Relaxed structures: Ni3Ag3Sn2

In Ni3Ag3Sn2, every Ni atom was replaced by Cu or Pd. Each began in the structure of Ni3Ag3Sn2, and the atoms and the lattice relaxed within its symmetry.

Cu3Ag3Sn2 (Pm), unstable to distortion according to a learned potential, relaxed in PBEsol (VASP):
{"group": "Pm", "cell": {"a": 6.75, "b": 3.019, "c": 6.806, "beta": 90.49}, "sites": [["Ag", "1a", 0.5703, 0, 0.2754], ["Ag", "1a", 0.7621, 0, 0.6403], ["Ag", "1b", 0.0916, 0.5, 0.7975], ["Cu", "1a", 0.1282, 0, 0.4799], ["Cu", "1b", 0.2524, 0.5, 0.215], ["Cu", "1b", 0.4135, 0.5, 0.5506], ["Sn", "1a", 0.9424, 0, 0.1263], ["Sn", "1b", 0.5062, 0.5, 0.915]]}

Pd3Ag3Sn2 (Pm), held on the lattice of Ni3Ag3Sn2, relaxed in PBEsol (VASP):
{"group": "Pm", "cell": {"a": 6.626, "b": 3.046, "c": 6.675, "beta": 93.61}, "sites": [["Ag", "1a", 0.4024, 0, 0.7625], ["Ag", "1a", 0.7098, 0, 0.5295], ["Ag", "1b", 0.2032, 0.5, 0.0324], ["Pd", "1a", 0.5321, 0, 0.1462], ["Pd", "1b", 0.3765, 0.5, 0.4148], ["Pd", "1b", 0.8799, 0.5, 0.2486], ["Sn", "1a", 0.8316, 0, 0.9269], ["Sn", "1b", 0.0644, 0.5, 0.6058]]}
